Relaxed structures: PtPdNi2

In PtPdNi2, a fraction x of the Ni atoms was replaced by Co. Every composition used one cell of 8 atoms with 4 of these sites, and the atoms and the lattice relaxed.

PtPdNi2 (Cmmm), spin-polarized, relaxed in r2SCAN:
{"group": "Cmmm", "cell": {"a": 5.408, "b": 7.16, "c": 2.695}, "sites": [["Ni", "4e", 0.25, 0.25, 0], ["Pd", "2c", 0, 0.5, 0.5], ["Pt", "2d", 0, 0, 0.5]]}

PtPdNi2 (Cmmm), spin-polarized, relaxed in HSE06:
{"group": "Cmmm", "cell": {"a": 5.615, "b": 7.057, "c": 2.768}, "sites": [["Ni", "4e", 0.25, 0.25, 0], ["Pd", "2c", 0, 0.5, 0.5], ["Pt", "2d", 0, 0, 0.5]]}

Pt2Pd2CoNi3 (C2/m), spin-polarized, relaxed in PBEsol:
{"group": "C2/m", "cell": {"a": 8.934, "b": 5.337, "c": 5.34, "beta": 126.71}, "sites": [["Co", "2d", 0, 0.5, 0.5], ["Ni", "2a", 0, 0, 0], ["Ni", "2b", 0, 0.5, 0], ["Ni", "2c", 0, 0, 0.5], ["Pd", "4f", 0.25, 0.25, 0.5], ["Pt", "4e", 0.25, 0.25, 0]]}

PtPdCoNi (Imma), spin-polarized, relaxed in PBEsol:
{"group": "Imma", "cell": {"a": 5.336, "b": 7.181, "c": 5.337}, "sites": [["Co", "4a", 0, 0, 0], ["Ni", "4b", 0, 0, 0.5], ["Pd", "4c", 0.25, 0.25, 0.25], ["Pt", "4d", 0.25, 0.25, 0.75]]}

PtPdCoNi (Imma), spin-polarized, relaxed in HSE06:
{"group": "Imma", "cell": {"a": 5.643, "b": 6.959, "c": 5.656}, "sites": [["Co", "4a", 0, 0, 0], ["Ni", "4b", 0, 0, 0.5], ["Pd", "4c", 0.25, 0.25, 0.25], ["Pt", "4d", 0.25, 0.25, 0.75]]}

Pt2Pd2Co3Ni (C2/m), spin-polarized, relaxed in PBEsol:
{"group": "C2/m", "cell": {"a": 8.993, "b": 5.311, "c": 5.312, "beta": 126.18}, "sites": [["Co", "2b", 0, 0.5, 0], ["Co", "2c", 0, 0, 0.5], ["Co", "2d", 0, 0.5, 0.5], ["Ni", "2a", 0, 0, 0], ["Pd", "4f", 0.25, 0.25, 0.5], ["Pt", "4e", 0.25, 0.25, 0]]}

PtPdCo2 (Cmmm), spin-polarized, relaxed in r2SCAN:
{"group": "Cmmm", "cell": {"a": 5.326, "b": 7.469, "c": 2.663}, "sites": [["Co", "4e", 0.25, 0.25, 0], ["Pd", "2c", 0, 0.5, 0.5], ["Pt", "2d", 0, 0, 0.5]]}
